Magnetic moments of CaCr2Ge2O8 (P-3c1)

The starting structure is that of CaAl2Si2O8 (P-3c1), with Al replaced by Cr, and Si replaced by Ge.

VASP relaxed the atoms and the lattice in PBE+U, with PBE PAW potentials (O, Ca_pv, Cr_pv, Ge_d), a 520 eV cutoff, Gaussian smearing of 0.05 eV, U = 3.7 eV on Cr d and 5×5×2 k-points along the computed cell's own vectors. r2SCAN was run once at that geometry, with no U, from the same starting spins. Its potential for Cr has the 3p shell in the core. The spins are collinear and spin–orbit coupling is left out, so no moment has an orbital part. An atom's moment is the part within a sphere round it, so the atoms' moments needn't add up to the cell's. In a test, such moments on V to Ni lay typically 0.2 to 0.4 μB from measured ordered moments. In a test, a search of spin orders like the one below ended with antiparallel spins for three in four known antiferromagnets, and with parallel ones for seven in eight ferromagnets.

Computing times, on virtual CPUs of a shared Intel Xeon server
Method | k-points | Work | Runs | Total CPU time
PBE+U (VASP) | 5×5×2 | 1 cell of 26 atoms, relaxed | 6 | 2.6 h
r2SCAN (VASP) | 5×5×2 | 1 cell of 26 atoms, fixed geometry | 1 | 51 min
A total includes any relaxation, mostly from another method's geometry, and further runs for band edges, spin states, other properties or references, whose cells and meshes can differ.

A machine-learned potential finds that the relaxed structure, once disturbed, distorts and gains about 60 meV per atom or more. The PBE+U formation energy is against the pure elements, each relaxed by the same method but with no U on Cr. It includes the fitted corrections of Wang et al. (2021) that the Materials Project uses: −0.687 eV for each O and −1.999 eV for each Cr. In a test on known compounds, such values lay typically 0.05 eV per atom from measured enthalpies, and over 0.18 in one case of ten. It doesn't show whether the crystal is stable against other compounds.

The crystal is trigonal (P-3c1). Its 26-atom cell in JSON:
{"lattice_angstrom": [[5.3332, 0.0, 0.0], [-2.6666, 4.6187, 0.0], [0.0, 0.0, 15.9712]], "species": ["O", "O", "O", "O", "O", "O", "O", "O", "O", "O", "O", "O", "O", "O", "O", "O", "Ca", "Ca", "Cr", "Cr", "Cr", "Cr", "Ge", "Ge", "Ge", "Ge"], "fractional": [[0.9994, 0.6327, 0.4106], [0.3673, 0.3667, 0.4106], [0.6333, 0.0006, 0.4106], [0.0006, 0.3673, 0.5894], [0.6327, 0.6333, 0.5894], [0.3667, 0.9994, 0.5894], [0.9994, 0.3667, 0.9106], [0.6333, 0.6327, 0.9106], [0.3673, 0.0006, 0.9106], [0.0006, 0.6333, 0.0894], [0.3667, 0.3673, 0.0894], [0.6327, 0.9994, 0.0894], [0.3333, 0.6667, 0.2349], [0.6667, 0.3333, 0.2651], [0.6667, 0.3333, 0.7651], [0.3333, 0.6667, 0.7349], [0.0, 0.0, 0.5], [0.0, 0.0, 0.0], [0.3333, 0.6667, 0.3508], [0.6667, 0.3333, 0.6492], [0.3333, 0.6667, 0.8508], [0.6667, 0.3333, 0.1492], [0.6667, 0.3333, 0.3756], [0.3333, 0.6667, 0.6244], [0.6667, 0.3333, 0.8756], [0.3333, 0.6667, 0.1244]]}

Spin moments in μB, in the same order of atoms:
PBE+U: 0.00 0.00 0.00 0.00 0.00 0.00 0.00 0.00 0.00 0.00 0.00 0.00 −0.04 0.04 0.04 −0.04 0.00 0.00 2.87 −2.87 2.87 −2.87 0.00 0.00 0.00 0.00
r2SCAN: 0.01 0.01 0.01 −0.01 −0.01 −0.01 0.01 0.01 0.01 −0.01 −0.01 −0.01 −0.02 0.02 0.02 −0.02 0.00 0.00 2.78 −2.78 2.78 −2.78 −0.01 0.01 −0.01 0.01

Property | Method and value
Net spin moment of the 26-atom cell | PBE+U gives 0.00 μB, r2SCAN gives 0.00 μB
Formation energy | PBE+U gives −2.243 eV/atom
Volume | PBE+U gives 15.13 Å³ per atom

In PBE+U the state given has antiparallel spins that cancel, and a gap at the computed k-points. Its spins started with sizes of 4 μB on Cr. The crystal was first relaxed from a start with parallel spins, and two other patterns of signs were then tried at that geometry. The lower lay 2 meV per atom of Cr below the first state, so it was relaxed in its turn and is the one given. The first had parallel spins, with a net moment of 12.00 μB for this cell. So small a difference leaves the true order open. The relaxation kept the symmetry of the atoms and their starting spins. Any distortions of under 0.02 Å were then averaged out.